Relaxed structures: Cd7S5Se2

One point defect at a time was put into Cd7S5Se2: Se-on-S antisite (site 1 of 5); Cd vacancy (site 4 of 7); Cd interstitial. The perfect cell has 42 atoms. Its lattice was held, and the atoms relaxed.

Cd7S5Se2 (R3m), relaxed in PBE (VASP):
{"group": "R3m", "cell": {"a": 4.247, "c": 72.906}, "sites": [["Cd", "3a", 0, 0, 0.0027], ["Cd", "3a", 0, 0, 0.1423], ["Cd", "3a", 0, 0, 0.2856], ["Cd", "3a", 0, 0, 0.4291], ["Cd", "3a", 0, 0, 0.5685], ["Cd", "3a", 0, 0, 0.7159], ["Cd", "3a", 0, 0, 0.8554], ["S", "3a", 0, 0, 0.107], ["S", "3a", 0, 0, 0.3938], ["S", "3a", 0, 0, 0.5334], ["S", "3a", 0, 0, 0.6807], ["S", "3a", 0, 0, 0.8202], ["Se", "3a", 0, 0, 0.2489], ["Se", "3a", 0, 0, 0.966]]}

A neutral Se-on-S antisite (site 1 of 5) in Cd7S5Se2 (R3m), 42-atom cell, relaxed in PBE (VASP):
42
Lattice="0 7.3568 0 6.3712 3.6784 0 -2.1237 -1.2261 -24.3019" pbc="T T T"
Se 0.001 2.452 -21.818
Se 4.248 2.453 -21.818
Se 2.123 6.13 -21.812
Cd -0.001 0.001 -20.823
Cd 2.124 3.677 -20.823
Cd 4.249 7.358 -20.827
Se 0 0 -18.155
Se 2.124 3.678 -18.155
Se 4.248 7.357 -18.16
Cd -0.001 4.904 -17.164
Cd 4.247 4.906 -17.164
Cd 2.125 8.582 -17.164
S -0.005 4.902 -14.603
S 4.247 4.91 -14.603
S 2.129 8.58 -14.603
Cd 0.007 2.448 -13.791
Cd 4.247 2.461 -13.791
Cd 2.116 6.126 -13.791
S 0.011 2.445 -11.224
S 4.247 2.465 -11.224
S 2.112 6.124 -11.224
Cd 4.247 7.357 -10.461
Cd 0 0 -10.389
Cd 2.123 3.678 -10.389
S 0 0 -7.815
S 2.124 3.678 -7.815
Se 4.248 7.357 -7.801
Cd 2.058 1.264 -6.944
Cd 4.247 4.829 -6.944
Cd 0.066 4.943 -6.944
S 2.115 1.232 -4.38
S 0.01 4.91 -4.38
S 4.248 4.894 -4.38
Cd -0.006 2.456 -3.569
Cd 2.131 6.135 -3.569
Cd 4.248 9.802 -3.569
S -0.002 2.454 -1.002
S 2.126 6.132 -1.002
S 4.247 9.806 -1.002
Cd 0 0 -0.193
Cd 2.124 3.678 -0.193
Cd 4.247 7.357 -0.185

A neutral Cd vacancy (site 4 of 7) in Cd7S5Se2 (R3m), 42-atom cell, spin-polarized, relaxed in PBE (VASP):
41
Lattice="0 7.3568 0 6.3712 3.6784 0 -2.1237 -1.2261 -24.3019" pbc="T T T"
Se 0 2.453 -21.833
Se 4.248 2.452 -21.833
Se 2.124 6.131 -21.835
Cd 0.001 0 -20.812
Cd 2.124 3.679 -20.812
Cd 4.248 7.357 -20.812
Se 0 0 -18.143
Se 2.124 3.678 -18.143
Se 4.248 7.357 -18.143
Cd 2.124 1.226 -17.089
Cd 0.001 4.905 -17.089
Cd 4.247 4.905 -17.089
S -0.001 4.904 -14.558
S 4.248 4.906 -14.557
S 2.125 8.582 -14.557
Cd -0.005 2.456 -13.654
Cd 2.129 6.134 -13.655
Cd 4.248 9.803 -13.654
S 0.015 2.444 -11.139
S 4.247 2.469 -11.139
S 2.108 6.122 -11.14
Cd 0 0 -10.4
Cd 2.124 3.678 -10.4
S 4.247 7.357 -7.857
S 0 0 -7.801
S 2.124 3.678 -7.801
Cd -0.036 4.884 -7.066
Cd 4.247 4.946 -7.065
Cd 2.159 8.562 -7.065
S -0.001 4.904 -4.445
S 4.247 4.906 -4.444
S 2.125 8.582 -4.444
Cd -0.001 2.453 -3.651
Cd 2.125 6.131 -3.65
Cd 4.248 9.808 -3.651
S 0.001 2.451 -1.047
S 4.247 2.453 -1.047
S 2.123 6.13 -1.047
Cd 0 -0.001 -0.239
Cd 2.123 3.678 -0.239
Cd 4.247 7.357 -0.241

A neutral Cd interstitial in Cd7S5Se2 (R3m), 42-atom cell, relaxed in PBE (VASP):
43
Lattice="0 7.3568 0 6.3712 3.6784 0 -2.1237 -1.2261 -24.3019" pbc="T T T"
Cd 4.248 7.357 -23.291
Se -0.002 2.454 -21.698
Se 2.127 6.132 -21.699
Se 4.248 9.807 -21.698
Cd 0 0 -20.715
Cd 2.124 3.679 -20.715
Cd 4.248 7.357 -20.409
Se 2.123 3.679 -18.048
Se 0 7.356 -18.048
Se 4.248 7.357 -17.841
Cd 2.066 1.259 -17.022
Cd 4.247 4.838 -17.022
Cd 0.058 4.938 -17.019
S 2.116 1.23 -14.486
S 0.007 4.909 -14.483
S 4.247 4.895 -14.486
Cd -0.006 2.454 -13.712
Cd 2.13 6.134 -13.712
Cd 4.246 9.803 -13.712
S -0.002 2.447 -11.168
S 4.242 2.453 -11.168
S 2.131 6.135 -11.167
Cd 2.116 3.683 -10.401
Cd 0 7.348 -10.401
Cd 4.255 7.361 -10.393
S 2.113 3.685 -7.854
S 0 7.344 -7.854
S 4.258 7.363 -7.848
Cd 2.123 1.227 -7.113
Cd 4.247 4.903 -7.113
Cd 0.001 4.905 -7.034
S 2.123 1.226 -4.567
S 4.247 4.904 -4.567
S 0 4.905 -4.478
Cd -0.001 2.419 -3.774
Cd 4.219 2.468 -3.774
Cd 2.152 6.147 -3.775
S 0 2.357 -1.216
S 4.165 2.5 -1.216
S 2.207 6.179 -1.216
Cd 2.122 3.68 -0.411
Cd 0.001 7.355 -0.411
Cd 4.249 7.358 -0.41
